Orthorhombic Mn2HfCrO6 from first principles

The starting structure is that of Pb2ZrTiO6 (P4mm), with Ti replaced by Cr, Pb replaced by Mn, and Zr replaced by Hf.

VASP relaxed the atoms and the lattice in PBE+U, with PBE PAW potentials (O, Cr_pv, Mn_pv, Hf_pv), a 520 eV cutoff, Gaussian smearing of 0.05 eV, U = 3.7 eV on Cr d, U = 3.9 eV on Mn d and 4×4×3 k-points along the computed cell's own vectors. r2SCAN was run once at that geometry, with no U, from the same starting spins. Its potential for Cr has the 3p shell in the core. The spins are collinear and spin–orbit coupling is left out, so no moment has an orbital part. An atom's moment is the part within a sphere round it, so the atoms' moments needn't add up to the cell's. In a test, such moments on V to Ni lay typically 0.2 to 0.4 μB from measured ordered moments. In a test, a search of spin orders like the one below ended with antiparallel spins for three in four known antiferromagnets, and with parallel ones for seven in eight ferromagnets.

Computing times, on virtual CPUs of a shared Intel Xeon server
Method | k-points | Work | Runs | Total CPU time
PBE+U (VASP) | 4×4×3 | 1 cell of 20 atoms, relaxed | 9 | 94 min
r2SCAN (VASP) | 4×4×3 | 1 cell of 20 atoms, fixed geometry | 1 | 65 min
A total includes any relaxation, mostly from another method's geometry, and further runs for band edges, spin states, other properties or references, whose cells and meshes can differ.

A machine-learned potential finds that the relaxed structure, once disturbed, distorts and gains about 264 meV per atom or more. The relaxed crystal lies within 0.1 Å of the higher symmetry P4mm. In a test of crystals so near a higher symmetry, about one in twenty had stopped over 1 meV per atom short of its minimum. The PBE+U formation energy is against the pure elements, each relaxed by the same method but with no U on Cr or Mn. It includes the fitted corrections of Wang et al. (2021) that the Materials Project uses: −0.687 eV for each O, −1.999 eV for each Cr and −1.668 eV for each Mn. In a test on known compounds, such values lay typically 0.05 eV per atom from measured enthalpies, and over 0.18 in one case of ten. It doesn't show whether the crystal is stable against other compounds.

The crystal is orthorhombic (Pmm2). Its 20-atom cell in fractional coordinates:
a, b, c = 5.504, 5.539, 8.564 Å; α, β, γ = 90°, 90°, 90°
O 0.7588 0.2419 0.3313
O 0.2412 0.2419 0.3313
O 0.7588 0.7581 0.3313
O 0.2412 0.7581 0.3313
O 0 0 0.0807
O 0.5 0.5 0.0528
O 0.7588 0.2419 0.8313
O 0.2412 0.2419 0.8313
O 0.7588 0.7581 0.8313
O 0.2412 0.7581 0.8313
O 0 0 0.5807
O 0.5 0.5 0.5528
Cr 0 0 0.2812
Cr 0 0 0.7812
Mn 0.5 0 0.451
Mn 0 0.5 0.4488
Mn 0.5 0 0.951
Mn 0 0.5 0.9488
Hf 0.5 0.5 0.2797
Hf 0.5 0.5 0.7797

Spin moments in μB, in the same order of atoms:
PBE+U: −0.01 −0.01 −0.01 −0.01 −0.10 0.00 0.01 0.01 0.01 0.01 0.10 0.00 2.10 −2.10 4.61 −4.60 −4.61 4.60 0.01 −0.01
r2SCAN: 0.00 0.00 0.00 0.00 0.10 0.00 0.00 0.00 0.00 0.00 −0.10 0.00 −2.02 2.03 −4.53 4.50 4.53 −4.50 −0.01 0.01

Property | Method and value
Net spin moment of the 20-atom cell | PBE+U gives 0.00 μB, r2SCAN gives 0.02 μB
Formation energy | PBE+U gives −2.380 eV/atom
Volume | PBE+U gives 13.05 Å³ per atom

In PBE+U the state given has antiparallel spins that cancel, and a gap at the computed k-points. Its spins started with sizes of 4 μB on Cr and 5 μB on Mn. The cell was doubled to hold this order. The crystal was first relaxed from a start with parallel spins, and two other patterns of signs were then tried at that geometry. The lower lay 90 meV per atom of Cr or Mn below the first state, so it was relaxed in its turn and is the one given. The first had parallel spins, with a net moment of 24.00 μB for this cell. An order that wasn't tried may lie lower. The relaxation kept the symmetry of the atoms and their starting spins. Any distortions of under 0.02 Å were then averaged out. The crystal started in the space group P4mm and ended in Pmm2. That change may belong to this one state at 0 K, and need not be seen in a sample.